Relaxed structures: ZnSnCl6

In ZnSnCl6, every Sn atom was replaced by Si, Ge or Pb. Each began in the structure of ZnSnCl6, and the atoms and the lattice relaxed within its symmetry.

ZnGeCl6 (R-3), held on the lattice of ZnSnCl6, relaxed in PBE (VASP):
{"group": "R-3", "cell": {"a": 6.323, "c": 16.953}, "sites": [["Cl", "18f", 0.0146, 0.3745, 0.7471], ["Ge", "3a", 0, 0, 0], ["Zn", "3b", 0, 0, 0.5]]}
